Relaxed structures: Nb3Cu2

In Nb3Cu2, a fraction x of the Cu atoms was replaced by Ag. Every composition used one cell of 10 atoms with 4 of these sites, and the atoms and the lattice relaxed.

Nb3Cu2 (started in I4/mmm), relaxed in r2SCAN+D3(BJ)-ATM (our DFT code):
{"group": "Fmmm", "cell": {"a": 4.638, "b": 4.639, "c": 14.414}, "sites": [["Cu", "8i", 0, 0, 0.2079], ["Nb", "4a", 0, 0, 0], ["Nb", "8i", 0, 0, 0.3925]]}

Nb3Cu2 (started in I4/mmm), relaxed in HISS (our DFT code):
{"group": "Fmmm", "cell": {"a": 4.649, "b": 4.652, "c": 14.459}, "sites": [["Cu", "8i", 0, 0, 0.2077], ["Nb", "4a", 0, 0, 0], ["Nb", "8i", 0, 0, 0.394]]}

Nb3Cu2 (I4/mmm), relaxed in HSE06 (our DFT code):
{"group": "I4/mmm", "cell": {"a": 3.294, "c": 14.45}, "sites": [["Cu", "4e", 0, 0, 0.2077], ["Nb", "2a", 0, 0, 0], ["Nb", "4e", 0, 0, 0.3945]]}

Nb3Cu2 (started in I4/mmm), relaxed in vdW-DF-cx (SIESTA):
{"group": "Fmmm", "cell": {"a": 4.613, "b": 4.615, "c": 14.44}, "sites": [["Cu", "8i", 0, 0, 0.2922], ["Nb", "4b", 0, 0, 0.5], ["Nb", "8i", 0, 0, 0.107]]}

Nb6Cu3Ag (Amm2), relaxed in r2SCAN+D3(BJ)-ATM (our DFT code):
{"group": "Amm2", "cell": {"a": 4.675, "b": 4.674, "c": 14.666}, "sites": [["Ag", "2a", 0, 0, 0.7899], ["Cu", "2a", 0, 0, 0.2049], ["Cu", "2b", 0.5, 0, 0.2932], ["Cu", "2b", 0.5, 0, 0.7047], ["Nb", "2a", 0, 0, 0.002], ["Nb", "2a", 0, 0, 0.3968], ["Nb", "2a", 0, 0, 0.6034], ["Nb", "2b", 0.5, 0, 0.1079], ["Nb", "2b", 0.5, 0, 0.5004], ["Nb", "2b", 0.5, 0, 0.8967]]}

Nb6Cu3Ag (Amm2), relaxed in HSE06 (our DFT code):
{"group": "Amm2", "cell": {"a": 4.69, "b": 4.691, "c": 14.725}, "sites": [["Ag", "2a", 0, 0, 0.2097], ["Cu", "2a", 0, 0, 0.7954], ["Cu", "2b", 0.5, 0, 0.2956], ["Cu", "2b", 0.5, 0, 0.7066], ["Nb", "2a", 0, 0, 0.3977], ["Nb", "2a", 0, 0, 0.6014], ["Nb", "2a", 0, 0, 0.9981], ["Nb", "2b", 0.5, 0, 0.1015], ["Nb", "2b", 0.5, 0, 0.4995], ["Nb", "2b", 0.5, 0, 0.8945]]}

Nb3CuAg (I4mm), relaxed in r2SCAN (our DFT code):
{"group": "I4mm", "cell": {"a": 3.33, "c": 15.028}, "sites": [["Ag", "2a", 0, 0, 0.209], ["Cu", "2a", 0, 0, 0.7992], ["Nb", "2a", 0, 0, 0.396], ["Nb", "2a", 0, 0, 0.5984], ["Nb", "2a", 0, 0, 0.9974]]}

Nb3CuAg (I4mm), relaxed in PBEsol (our DFT code) (doubtful: it relaxed to a cell whose proportions differ from the given one's by over 8%):
{"group": "I4mm", "cell": {"a": 3.301, "c": 14.916}, "sites": [["Ag", "2a", 0, 0, 0.2089], ["Cu", "2a", 0, 0, 0.799], ["Nb", "2a", 0, 0, 0.3959], ["Nb", "2a", 0, 0, 0.5988], ["Nb", "2a", 0, 0, 0.9974]]}

Nb3CuAg (started in I4mm), relaxed in r2SCAN+D3(BJ)-ATM (our DFT code):
{"group": "Fmm2", "cell": {"a": 4.695, "b": 4.695, "c": 14.976}, "sites": [["Ag", "4a", 0, 0, 0.7909], ["Cu", "4a", 0, 0, 0.201], ["Nb", "4a", 0, 0, 0.0026], ["Nb", "4a", 0, 0, 0.4014], ["Nb", "4a", 0, 0, 0.6041]]}

Nb3CuAg (started in I4mm), relaxed in HISS (our DFT code):
{"group": "Fmm2", "cell": {"a": 4.702, "b": 4.705, "c": 15.033}, "sites": [["Ag", "4a", 0, 0, 0.2087], ["Cu", "4a", 0, 0, 0.7991], ["Nb", "4a", 0, 0, 0.3975], ["Nb", "4a", 0, 0, 0.5972], ["Nb", "4a", 0, 0, 0.9975]]}

Nb3CuAg (started in I4mm), relaxed in HSE06 (our DFT code):
{"group": "Fmm2", "cell": {"a": 4.709, "b": 4.71, "c": 15.034}, "sites": [["Ag", "4a", 0, 0, 0.2087], ["Cu", "4a", 0, 0, 0.7991], ["Nb", "4a", 0, 0, 0.3975], ["Nb", "4a", 0, 0, 0.5972], ["Nb", "4a", 0, 0, 0.9975]]}

Nb3CuAg (started in I4mm), relaxed in vdW-DF-cx (SIESTA):
{"group": "Fmm2", "cell": {"a": 4.671, "b": 4.672, "c": 15.005}, "sites": [["Ag", "4a", 0, 0, 0.2086], ["Cu", "4a", 0, 0, 0.7993], ["Nb", "4a", 0, 0, 0.3963], ["Nb", "4a", 0, 0, 0.5983], ["Nb", "4a", 0, 0, 0.9974]]}

Nb6CuAg3 (Amm2), relaxed in PBEsol (our DFT code) (doubtful: it relaxed to a cell whose proportions differ from the given one's by over 8%):
{"group": "Amm2", "cell": {"a": 4.707, "b": 4.707, "c": 15.126}, "sites": [["Ag", "2a", 0, 0, 0.7944], ["Ag", "2b", 0.5, 0, 0.2941], ["Ag", "2b", 0.5, 0, 0.7035], ["Cu", "2a", 0, 0, 0.1997], ["Nb", "2a", 0, 0, 0.0021], ["Nb", "2a", 0, 0, 0.4015], ["Nb", "2a", 0, 0, 0.6007], ["Nb", "2b", 0.5, 0, 0.1006], ["Nb", "2b", 0.5, 0, 0.5005], ["Nb", "2b", 0.5, 0, 0.9029]]}

Nb6CuAg3 (Amm2), relaxed in r2SCAN+D3(BJ)-ATM (our DFT code):
{"group": "Amm2", "cell": {"a": 4.733, "b": 4.733, "c": 15.198}, "sites": [["Ag", "2a", 0, 0, 0.7941], ["Ag", "2b", 0.5, 0, 0.2939], ["Ag", "2b", 0.5, 0, 0.7038], ["Cu", "2a", 0, 0, 0.1995], ["Nb", "2a", 0, 0, 0.0021], ["Nb", "2a", 0, 0, 0.4016], ["Nb", "2a", 0, 0, 0.6006], ["Nb", "2b", 0.5, 0, 0.1006], ["Nb", "2b", 0.5, 0, 0.5006], ["Nb", "2b", 0.5, 0, 0.9032]]}

Nb6CuAg3 (Amm2), relaxed in HSE06 (our DFT code):
{"group": "Amm2", "cell": {"a": 4.741, "b": 4.743, "c": 15.279}, "sites": [["Ag", "2a", 0, 0, 0.2053], ["Ag", "2b", 0.5, 0, 0.2968], ["Ag", "2b", 0.5, 0, 0.7056], ["Cu", "2a", 0, 0, 0.8006], ["Nb", "2a", 0, 0, 0.401], ["Nb", "2a", 0, 0, 0.5965], ["Nb", "2a", 0, 0, 0.998], ["Nb", "2b", 0.5, 0, 0.0959], ["Nb", "2b", 0.5, 0, 0.4995], ["Nb", "2b", 0.5, 0, 0.9009]]}

Nb3Ag2 (Fmmm), relaxed in r2SCAN+D3(BJ)-ATM (our DFT code):
{"group": "Fmmm", "cell": {"a": 4.756, "b": 4.758, "c": 15.463}, "sites": [["Ag", "8i", 0, 0, 0.2028], ["Nb", "4a", 0, 0, 0], ["Nb", "8i", 0, 0, 0.4033]]}
